Relaxed structures: BaMg2Ag4Zn

Films of BaMg2Ag4Zn with (11-20) faces were cut to different thicknesses. Each has the bulk's composition, and bare surfaces. Indices refer to the conventional cell of the ordered crystal (R-3m). The in-plane lattice was held at the bulk's, and all atoms relaxed.

BaMg2Ag4Zn (R-3m), relaxed in PBEsol:
{"group": "R-3m", "cell": {"a": 4.607, "c": 28.597}, "sites": [["Ag", "6c", 0, 0, 0.1324], ["Ag", "6c", 0, 0, 0.4106], ["Ba", "3a", 0, 0, 0], ["Mg", "6c", 0, 0, 0.2314], ["Zn", "3b", 0, 0, 0.5]]}

The (11-20) surface of BaMg2Ag4Zn (R-3m), 4.6 Å film, relaxed in r2SCAN:
16
Lattice="10.0395 0.012 0 -2.1668 7.7644 0 0 0 15.3037" pbc="T T F"
Mg 2.656 2.127 6.377
Ba -1.083 3.882 6.449
Mg 5.217 5.65 6.377
Ag 5.475 2.78 6.504
Ag 2.398 4.996 6.504
Ag 7.518 0.705 6.676
Ag 0.354 7.071 6.676
Zn 5.02 0.006 6.777
Zn 3.936 3.888 8.527
Ag 1.438 3.189 8.628
Ag 6.435 4.587 8.628
Ag 3.481 1.114 8.799
Ag 4.391 6.662 8.799
Ba 0 0 8.855
Mg 6.301 1.767 8.927
Mg 1.572 6.009 8.927

The (11-20) surface of BaMg2Ag4Zn (R-3m), 4.6 Å film, relaxed in PBEsol:
16
Lattice="9.8964 0 0 -2.1451 7.6866 0 0 0 15.3037" pbc="T T F"
Mg 2.596 2.099 6.358
Mg 5.155 5.588 6.358
Ag 5.396 2.738 6.533
Ba -1.073 3.843 6.464
Ag 2.355 4.948 6.533
Ag 7.433 0.704 6.695
Ag 0.319 6.982 6.695
Zn 4.948 0 6.766
Zn 3.876 3.843 8.537
Ag 1.391 3.139 8.609
Ag 6.36 4.548 8.609
Ba 0 0 8.839
Ag 3.428 1.105 8.771
Ag 4.323 6.582 8.771
Mg 6.228 1.745 8.946
Mg 1.523 5.942 8.946

The (11-20) surface of BaMg2Ag4Zn (R-3m), 6.9 Å film, relaxed in r2SCAN:
24
Lattice="10.0395 0.012 0 -2.1668 7.7644 0 0 0 17.6073" pbc="T T F"
Ba -1.083 3.882 6.29
Ag 7.524 0.631 6.422
Ag 0.349 7.145 6.422
Mg 2.684 2.182 6.543
Mg 5.189 5.594 6.543
Zn 5.02 0.006 6.598
Ag 5.477 2.758 6.708
Ag 2.396 5.019 6.708
Ba 0 0 8.804
Ag 3.956 1.137 8.804
Mg 6.867 1.719 8.804
Ag 1.333 3.25 8.804
Zn 3.936 3.888 8.804
Ag 6.54 4.526 8.804
Mg 1.005 6.057 8.804
Ag 3.917 6.639 8.804
Ag 5.477 2.758 10.899
Ag 2.396 5.019 10.899
Zn 5.02 0.006 11.009
Mg 2.684 2.182 11.064
Mg 5.189 5.594 11.064
Ag 7.524 0.631 11.185
Ag 0.349 7.145 11.185
Ba -1.083 3.882 11.317

The (11-20) surface of BaMg2Ag4Zn (R-3m), 6.9 Å film, relaxed in PBEsol:
24
Lattice="9.8964 0 0 -2.1451 7.6866 0 0 0 17.6073" pbc="T T F"
Ba -1.073 3.843 6.337
Ag 7.434 0.649 6.423
Ag 0.318 7.038 6.423
Mg 2.607 2.132 6.549
Mg 5.145 5.554 6.549
Zn 4.948 0 6.604
Ag 5.385 2.727 6.727
Ag 2.366 4.96 6.727
Ba 0 0 8.804
Ag 3.888 1.116 8.804
Mg 6.781 1.694 8.804
Ag 1.296 3.203 8.804
Zn 3.876 3.843 8.804
Ag 6.455 4.483 8.804
Mg 0.97 5.992 8.804
Ag 3.863 6.571 8.804
Ag 5.385 2.727 10.88
Ag 2.366 4.96 10.88
Zn 4.948 0 11.004
Mg 2.607 2.132 11.058
Mg 5.145 5.554 11.058
Ag 7.434 0.649 11.184
Ag 0.318 7.038 11.184
Ba -1.073 3.843 11.27

The (11-20) surface of BaMg2Ag4Zn (R-3m), 9.2 Å film, relaxed in r2SCAN:
32
Lattice="10.0395 0.012 0 -2.1668 7.7644 0 0 0 19.911" pbc="T T F"
Ba -1.083 3.882 6.239
Ag 7.474 0.701 6.429
Ag 0.399 7.076 6.429
Mg 2.784 2.112 6.506
Mg 5.088 5.664 6.506
Zn 5.02 0.006 6.702
Ag 5.471 2.773 6.656
Ag 2.401 5.003 6.656
Ba 0 0 8.654
Ag 1.364 3.257 8.68
Zn 3.936 3.888 8.713
Ag 6.509 4.52 8.68
Mg 6.69 1.725 8.877
Mg 1.183 6.052 8.877
Ag 3.828 1.094 8.956
Ag 4.044 6.682 8.956
Mg 2.266 2.169 11.034
Ag 5.128 2.8 10.955
Ag 2.745 4.977 10.955
Mg 5.607 5.607 11.034
Zn 5.02 0.006 11.198
Ag 7.592 0.638 11.231
Ag 0.28 7.139 11.231
Ba -1.083 3.882 11.257
Zn 3.936 3.888 13.209
Ag 3.485 1.121 13.255
Ag 4.388 6.656 13.255
Mg 6.172 1.782 13.405
Mg 1.701 5.995 13.405
Ag 1.482 3.193 13.482
Ag 6.391 4.583 13.482
Ba 0 0 13.672

The (11-20) surface of BaMg2Ag4Zn (R-3m), 9.2 Å film, relaxed in PBEsol:
32
Lattice="9.8964 0 0 -2.1451 7.6866 0 0 0 19.911" pbc="T T F"
Ba -1.073 3.843 6.287
Ag 7.391 0.706 6.453
Mg 2.704 2.074 6.526
Mg 5.047 5.613 6.526
Ag 0.36 6.981 6.453
Zn 4.948 0 6.727
Ag 5.38 2.739 6.688
Ag 2.371 4.948 6.688
Ba 0 0 8.674
Ag 1.316 3.211 8.685
Zn 3.876 3.843 8.724
Ag 6.436 4.475 8.685
Mg 6.619 1.709 8.888
Mg 1.132 5.978 8.888
Ag 3.768 1.074 8.961
Ag 3.983 6.613 8.961
Mg 2.204 2.134 11.023
Ag 5.055 2.769 10.95
Ag 2.696 4.917 10.95
Mg 5.547 5.552 11.023
Zn 4.948 0 11.187
Ag 7.508 0.632 11.226
Ba -1.073 3.843 11.237
Ag 0.243 7.055 11.226
Ag 3.444 1.104 13.223
Zn 3.876 3.843 13.184
Ag 4.307 6.582 13.223
Mg 6.12 1.769 13.385
Mg 1.632 5.917 13.385
Ag 1.433 3.137 13.458
Ag 6.319 4.549 13.458
Ba 0 0 13.624

The (11-20) surface of BaMg2Ag4Zn (R-3m), 11.5 Å film, relaxed in r2SCAN:
40
Lattice="10.0395 0.012 0 -2.1668 7.7644 0 0 0 22.2147" pbc="T T F"
Ba -1.083 3.882 6.229
Ag 7.446 0.728 6.446
Mg 2.769 2.103 6.438
Mg 5.103 5.674 6.438
Ag 0.427 7.049 6.446
Ag 5.437 2.831 6.621
Ag 2.435 4.946 6.621
Zn 5.02 0.006 6.785
Ba 0 0 8.583
Ag 1.399 3.206 8.66
Ag 6.474 4.571 8.66
Zn 3.936 3.888 8.843
Ag 3.721 1.127 8.949
Mg 6.579 1.767 8.856
Mg 1.294 6.009 8.856
Ag 4.152 6.65 8.949
Zn 5.02 0.006 11.107
Ag 7.585 0.551 11.107
Mg 2.29 2.216 11.107
Ag 5.178 2.775 11.107
Ba -1.083 3.882 11.107
Ag 2.695 5.001 11.107
Mg 5.583 5.561 11.107
Ag 0.288 7.225 11.107
Ag 3.721 1.127 13.266
Ag 4.152 6.65 13.266
Mg 6.579 1.767 13.359
Zn 3.936 3.888 13.372
Mg 1.294 6.009 13.359
Ba 0 0 13.631
Ag 1.399 3.206 13.555
Ag 6.474 4.571 13.555
Zn 5.02 0.006 15.43
Ag 5.437 2.831 15.593
Ag 2.435 4.946 15.593
Ag 7.446 0.728 15.769
Mg 2.769 2.103 15.776
Mg 5.103 5.674 15.776
Ag 0.427 7.049 15.769
Ba -1.083 3.882 15.985

The (11-20) surface of BaMg2Ag4Zn (R-3m), 11.5 Å film, relaxed in PBEsol:
40
Lattice="9.8964 0 0 -2.1451 7.6866 0 0 0 22.2147" pbc="T T F"
Ba -1.073 3.843 6.294
Ag 7.357 0.743 6.486
Mg 2.68 2.054 6.463
Mg 5.071 5.633 6.463
Ag 0.394 6.943 6.486
Ag 5.336 2.795 6.673
Ag 2.416 4.891 6.673
Zn 4.948 0 6.83
Ba 0 0 8.606
Ag 1.348 3.159 8.673
Ag 6.404 4.528 8.673
Zn 3.876 3.843 8.846
Mg 6.497 1.752 8.893
Mg 1.254 5.935 8.893
Ag 3.643 1.105 8.966
Ag 4.109 6.582 8.966
Zn 4.948 0 11.107
Ag 7.515 0.541 11.107
Mg 2.201 2.183 11.107
Ag 5.057 2.746 11.107
Ba -1.073 3.843 11.107
Ag 2.694 4.94 11.107
Mg 5.551 5.504 11.107
Ag 0.237 7.146 11.107
Ag 3.643 1.105 13.249
Ag 4.109 6.582 13.249
Mg 6.497 1.752 13.322
Mg 1.254 5.935 13.322
Zn 3.876 3.843 13.369
Ag 1.348 3.159 13.542
Ag 6.404 4.528 13.542
Ba 0 0 13.608
Zn 4.948 0 15.384
Ag 5.336 2.795 15.542
Ag 2.416 4.891 15.542
Ag 7.357 0.743 15.729
Ag 0.394 6.943 15.729
Mg 2.68 2.054 15.751
Mg 5.071 5.633 15.751
Ba -1.073 3.843 15.92
